Crystal record: Ge5MgSe4Te2 (Pmm2)

This crystal was modelled from Pb5SnSe4Te2 (Pm; itself made from PbSe by substitution) by replacing Pb by Hg, then replacing Hg by Ge, then replacing Sn by Mg.

How was it computed?
Structure relaxed by r2SCAN in the program VASP. Relaxed separately: PBEsol (GPAW).

Computing times, on virtual CPUs of a shared AMD EPYC server
Method | k-points | One run
r2SCAN (VASP) | 6×9×6 | not given
PBEsol (GPAW) | 6×9×6 | 2.8 min on 8 CPUs
One run is the wall time to compute the 12-atom cell from scratch, at fixed geometry with those k-points, plus any analysis of its bands, orbitals and charges, which differs between methods.

A machine-learned potential finds that this structure, once disturbed, distorts and gains at least 124 meV per atom. Optical values are for the mean permittivity over polarisations, from direct transitions, broadened by 0.1 eV or more, and lack excitons, local fields and phonons. They have a k-mesh of their own (8×12×8), which can leave them a few per cent off. Free electrons have Gaussian fillings of 0.2 eV here, and an assumed damping of 0.1 eV. In tests on known metals, the reflectance of orange or red light was typically 5 points off, but up to 30 in coloured ones such as copper and gold. In tests on known crystals, the index and extinction at 193 nm were typically 0.1 off, and at times 0.6. The density of states is a broadened average over interpolated bands, and can be 20% or more from the value at the Fermi level itself.

Where are the atoms?
The crystal is orthorhombic (Pmm2). Its primitive cell in POSCAR format:
Ge5MgSe4Te2
1.0
6.4628 0 -1.3216
0 3.699 0
-4.0646 0 13.0494
Se Mg Te Ge
4 1 2 5
Direct
0.0085 0.5 0.295
0.3385 0.5 0.625
0.6685 0.5 0.955
0.3514 0.5 0.125
0.6382 0 0.625
0.0056 0.5 0.7945
0.6667 0.5 0.4555
0.9827 0 0.959
0.3147 0 0.291
0.0235 0 0.454
0.3654 0 0.796
0.6365 0 0.125

What does the calculation predict?
Property | Method and value
Formation energy (eV/atom) | r2SCAN gives −0.056, PBEsol gives −0.145
Volume per atom (Å³) | r2SCAN gives 24.34, PBEsol gives 23.04
Reflectance at 589 nm (%) | r2SCAN gives 54.4, PBEsol gives 54.0
Refractive index at 589 nm | r2SCAN gives 4.32, PBEsol gives 3.86
Extinction coefficient at 193 nm | r2SCAN gives 2.11, PBEsol gives 2.25
Density of states within 0.4 eV of E_F (states/eV per atom) | r2SCAN gives 0.30, PBEsol gives 0.34

It has no band gap in r2SCAN, and the states at the Fermi level are mainly Se p and Te p.